Tetragonal LaMg2Ag4 from first principles

This crystal was derived from SrMg2Ag4 (I4/mmm) by replacing Sr by La.

Our DFT code relaxed the cell in r2SCAN, with our DFT code's soft PAW datasets, plane waves to 500 eV, Gaussian smearing of 0.1 eV. A copy was also relaxed with the hybrid HSE06 (our DFT code) and PBEsol (our DFT code).

Computing times, on virtual CPUs of a shared AMD EPYC server
Method | k-points | One run
r2SCAN (our DFT code) | 8×8×8 | 65 s on 1 CPU
PBEsol (our DFT code) | 8×8×8 | 38 s on 1 CPU
r2SCAN+rVV10 (VASP) | 8×8×8 | not given
HSE06 (our DFT code) | 7×7×7 | 46 s on 8 CPUs
HSE12s (our DFT code) | 7×7×7 | 48 s on 8 CPUs
One run is the wall time to compute the 7-atom cell from scratch, at fixed geometry with those k-points, plus any analysis of its bands, orbitals and charges, which differs between methods.

The resistivity is only the part that phonons cause in a perfect, ordered crystal, by the Boltzmann equation with harmonic phonons and no thermal expansion. In tests, half of 74 compounds measured 1.1 to 2 times r2SCAN's value, or 1.2 to 2.1 times PBEsol's, in part from their defects. A quarter measured more, carbides often several times as much, and a few about a third less than was computed. The mean over directions is the inverse of the mean conductivity, and is near a polycrystal's value. HSE06 tends to make a metal's bands too wide and its moments too large, so a GGA is often nearer to measurement.

The crystal is tetragonal (I4/mmm). Its primitive cell in POSCAR format:
LaMg2Ag4
1.0
-3.5891 3.5891 2.8307
3.5891 -3.5891 2.8307
3.5891 3.5891 -2.8307
Mg La Ag
2 1 4
Direct
0.75 0.25 0.5
0.25 0.75 0.5
0 0 0
0.3064 0.3064 0.6128
0.6936 0.6936 0.3872
0.3064 0.6936 0
0.6936 0.3064 0

At 0 K, r2SCAN finds no imaginary vibration in a supercell of 56 atoms.

Property | r2SCAN | HSE06 | PBEsol
Formation energy (eV/atom) | −0.274 | −0.285 | −0.288
Volume per atom (Å³) | 20.84 | 21.23 | 20.17
Resistivity from phonons at 300 K (mean over directions), in μΩ cm | 19.6 | n/a | 17.9
Bulk modulus (GPa) | n/a | n/a | 74

It has no band gap in r2SCAN. It has none in HSE06 or HSE12s either. VdW-DF2 in the program VASP disagrees on the volume per atom, giving 22.98 Å³.